Relaxed structures: MoSSe

Biaxial strain was applied to MoSSe in the (100) plane. Positive strain is tensile. Indices refer to the conventional cell of the ordered crystal (Cm). On the hexagonal axes of the simpler crystal in which S and Se aren't told apart, (100) is of the type {0001}. The atoms and the rest of the lattice relaxed, so that the only stress is the imposed one.

MoSSe (Cm), relaxed in rVV10:
{"group": "Cm", "cell": {"a": 12.879, "b": 3.289, "c": 5.679, "beta": 96.93}, "sites": [["Mo", "2a", 0.0001, 0.5, 0.1669], ["Mo", "2a", 0.4995, 0.5, 0.6664], ["S", "2a", 0.119, 0.5, 0.8662], ["S", "2a", 0.3806, 0.5, 0.3002], ["Se", "2a", 0.136, 0, 0.3699], ["Se", "2a", 0.3638, 0, 0.7967]]}

MoSSe (Cm), relaxed in HSE06+D3(BJ):
{"group": "Cm", "cell": {"a": 12.303, "b": 3.176, "c": 5.486, "beta": 97.41}, "sites": [["Mo", "2a", 0, 0.5, 0.1669], ["Mo", "2a", 0.4995, 0.5, 0.6664], ["S", "2a", 0.1232, 0.5, 0.8694], ["S", "2a", 0.3764, 0.5, 0.2968], ["Se", "2a", 0.1391, 0, 0.3727], ["Se", "2a", 0.3608, 0, 0.7941]]}

MoSSe (Cm), +0.75% biaxial strain in the (100) plane, relaxed in r2SCAN+D3(BJ):
{"group": "Cm", "cell": {"a": 12.758, "b": 3.261, "c": 5.634, "beta": 97.16}, "sites": [["Mo", "2a", 0.0005, 0, 0.3335], ["Mo", "2a", 0.4999, 0, 0.8332], ["S", "2a", 0.1184, 0, 0.7006], ["S", "2a", 0.382, 0, 0.133], ["Se", "2a", 0.1342, 0.5, 0.204], ["Se", "2a", 0.3661, 0.5, 0.6294]]}

MoSSe (Cm), +0.75% biaxial strain in the (100) plane, relaxed in rVV10:
{"group": "Cm", "cell": {"a": 12.82, "b": 3.313, "c": 5.722, "beta": 97.04}, "sites": [["Mo", "2a", 0.0005, 0, 0.3336], ["Mo", "2a", 0.4999, 0, 0.8331], ["S", "2a", 0.1193, 0, 0.6999], ["S", "2a", 0.3811, 0, 0.1337], ["Se", "2a", 0.1362, 0.5, 0.2034], ["Se", "2a", 0.364, 0.5, 0.63]]}

MoSSe (Cm), +0.75% biaxial strain in the (100) plane, relaxed in HSE06+D3(BJ):
{"group": "Cm", "cell": {"a": 12.256, "b": 3.2, "c": 5.527, "beta": 97.49}, "sites": [["Mo", "2a", 0.0005, 0, 0.3336], ["Mo", "2a", 0.4999, 0, 0.8331], ["S", "2a", 0.1235, 0, 0.7031], ["S", "2a", 0.377, 0, 0.1306], ["Se", "2a", 0.1391, 0.5, 0.2059], ["Se", "2a", 0.361, 0.5, 0.6273]]}

MoSSe (Cm), +1.5% biaxial strain in the (100) plane, relaxed in r2SCAN+D3(BJ):
{"group": "Cm", "cell": {"a": 12.707, "b": 3.286, "c": 5.676, "beta": 97.26}, "sites": [["Mo", "2a", 0.0005, 0, 0.3335], ["Mo", "2a", 0.4999, 0, 0.8332], ["S", "2a", 0.1183, 0, 0.7006], ["S", "2a", 0.3821, 0, 0.133], ["Se", "2a", 0.1341, 0.5, 0.2041], ["Se", "2a", 0.3661, 0.5, 0.6294]]}

MoSSe (Cm), +1.5% biaxial strain in the (100) plane, relaxed in rVV10:
{"group": "Cm", "cell": {"a": 12.761, "b": 3.338, "c": 5.764, "beta": 97.14}, "sites": [["Mo", "2a", 0.0005, 0, 0.3336], ["Mo", "2a", 0.4999, 0, 0.8331], ["S", "2a", 0.1192, 0, 0.7], ["S", "2a", 0.3812, 0, 0.1336], ["Se", "2a", 0.1362, 0.5, 0.2036], ["Se", "2a", 0.364, 0.5, 0.6299]]}

MoSSe (Cm), +1.5% biaxial strain in the (100) plane, relaxed in HSE06+D3(BJ):
{"group": "Cm", "cell": {"a": 12.21, "b": 3.224, "c": 5.568, "beta": 97.58}, "sites": [["Mo", "2a", 0.0005, 0, 0.3336], ["Mo", "2a", 0.4999, 0, 0.8331], ["S", "2a", 0.1233, 0, 0.7031], ["S", "2a", 0.3771, 0, 0.1306], ["Se", "2a", 0.139, 0.5, 0.206], ["Se", "2a", 0.3611, 0.5, 0.6273]]}

MoSSe (Cm), +2.25% biaxial strain in the (100) plane, relaxed in r2SCAN+D3(BJ):
{"group": "Cm", "cell": {"a": 12.656, "b": 3.31, "c": 5.718, "beta": 97.36}, "sites": [["Mo", "2a", 0.0001, 0.5, 0.1668], ["Mo", "2a", 0.4995, 0.5, 0.6665], ["S", "2a", 0.1178, 0.5, 0.8671], ["S", "2a", 0.3818, 0.5, 0.2994], ["Se", "2a", 0.1339, 0, 0.3707], ["Se", "2a", 0.3659, 0, 0.7958]]}

MoSSe (Cm), +2.25% biaxial strain in the (100) plane, relaxed in rVV10:
{"group": "Cm", "cell": {"a": 12.703, "b": 3.363, "c": 5.807, "beta": 97.25}, "sites": [["Mo", "2a", 0.0005, 0, 0.3336], ["Mo", "2a", 0.4999, 0, 0.8331], ["S", "2a", 0.1192, 0, 0.7], ["S", "2a", 0.3812, 0, 0.1334], ["Se", "2a", 0.1363, 0.5, 0.2037], ["Se", "2a", 0.3639, 0.5, 0.6298]]}

MoSSe (Cm), +2.25% biaxial strain in the (100) plane, relaxed in HSE06+D3(BJ):
{"group": "Cm", "cell": {"a": 12.165, "b": 3.248, "c": 5.609, "beta": 97.66}, "sites": [["Mo", "2a", 0.0001, 0.5, 0.1669], ["Mo", "2a", 0.4995, 0.5, 0.6664], ["S", "2a", 0.1227, 0.5, 0.8694], ["S", "2a", 0.3769, 0.5, 0.297], ["Se", "2a", 0.1388, 0, 0.3727], ["Se", "2a", 0.3611, 0, 0.794]]}

MoSSe (Cm), +2.25% biaxial strain in the (100) plane, other dimensions held, relaxed in r2SCAN+D3(BJ):
{"group": "Cm", "cell": {"a": 12.814, "b": 3.31, "c": 5.718, "beta": 97.22}, "sites": [["Mo", "2a", 0.0001, 0.5, 0.1668], ["Mo", "2a", 0.4995, 0.5, 0.6665], ["S", "2a", 0.1164, 0.5, 0.8664], ["S", "2a", 0.3832, 0.5, 0.3001], ["Se", "2a", 0.1323, 0, 0.3701], ["Se", "2a", 0.3674, 0, 0.7964]]}

MoSSe (Cm), +2.25% biaxial strain in the (100) plane, other dimensions held, relaxed in rVV10:
{"group": "Cm", "cell": {"a": 12.883, "b": 3.363, "c": 5.807, "beta": 97.08}, "sites": [["Mo", "2a", 0.0005, 0, 0.3336], ["Mo", "2a", 0.4999, 0, 0.8331], ["S", "2a", 0.1176, 0, 0.6992], ["S", "2a", 0.3828, 0, 0.1343], ["Se", "2a", 0.1346, 0.5, 0.203], ["Se", "2a", 0.3657, 0.5, 0.6305]]}

MoSSe (Cm), +2.25% biaxial strain in the (100) plane, other dimensions held, relaxed in HSE06+D3(BJ):
{"group": "Cm", "cell": {"a": 12.31, "b": 3.248, "c": 5.609, "beta": 97.61}, "sites": [["Mo", "2a", 0.0001, 0.5, 0.1669], ["Mo", "2a", 0.4995, 0.5, 0.6664], ["S", "2a", 0.1214, 0.5, 0.8691], ["S", "2a", 0.3782, 0.5, 0.2973], ["Se", "2a", 0.1373, 0, 0.3725], ["Se", "2a", 0.3625, 0, 0.7941]]}
